Ba2Ca2Cu4BiSb3 (Cm)

Ba2Ca2Cu4BiSb3 was derived from BaCaAu2Sb2 (P-3m1) by replacing 25% of the Sb by Bi in an ordered pattern, then replacing Au by Cu.

We optimised the atoms and lattice with plane-wave PBEsol in VASP, keeping the symmetry. For comparison we relaxed it with the machine-learned potential PET-MAD-S 1.6.

Computing times, on virtual CPUs of a shared Intel Xeon server
Method | k-points | One run
PBEsol (VASP) | 8×5×8 | 4.5 min on 16 CPUs
PET-MAD-S 1.6 | n/a | under 1 s on 1 CPU
One run is the wall time to compute the 12-atom cell from scratch, at fixed geometry with those k-points, plus any analysis of its bands, orbitals and charges, which differs between methods.

The density of states is a broadened average over interpolated bands, and can be 20% or more from the value at the Fermi level itself.

{"space_group": "Cm (No. 8)", "abc_angstrom": [18.962, 4.516, 7.822], "angles": [90, 114.35, 90], "sites": [["Ca", "2a", 0.7508, 0, 0.7483], ["Ca", "2a", 0.2506, 0, 0.2529], ["Bi", "2a", 0.1353, 0, 0.801], ["Sb", "2a", 0.6359, 0, 0.3038], ["Sb", "2a", 0.8628, 0, 0.196], ["Sb", "2a", 0.3644, 0, 0.6978], ["Ba", "2a", 0.9995, 0, 0.0015], ["Ba", "2a", 0.4984, 0, 0.4962], ["Cu", "2a", 0.3543, 0, 0.0209], ["Cu", "2a", 0.8569, 0, 0.5235], ["Cu", "2a", 0.6462, 0, 0.9874], ["Cu", "2a", 0.1449, 0, 0.4706]]}

Method | Formation energy (eV/atom) | Volume per atom (Å³) | Bulk modulus (GPa) | Density of states within 0.4 eV of E_F (states/eV per atom)
PBEsol | −0.659 | 25.42 | n/a | 0.18
PET-MAD-S 1.6 | −0.785 | 26.49 | 49 | n/a

It has no band gap in PBEsol.

At 0 K, PET-MAD-S 1.6 finds no imaginary vibration in a supercell of 48 atoms.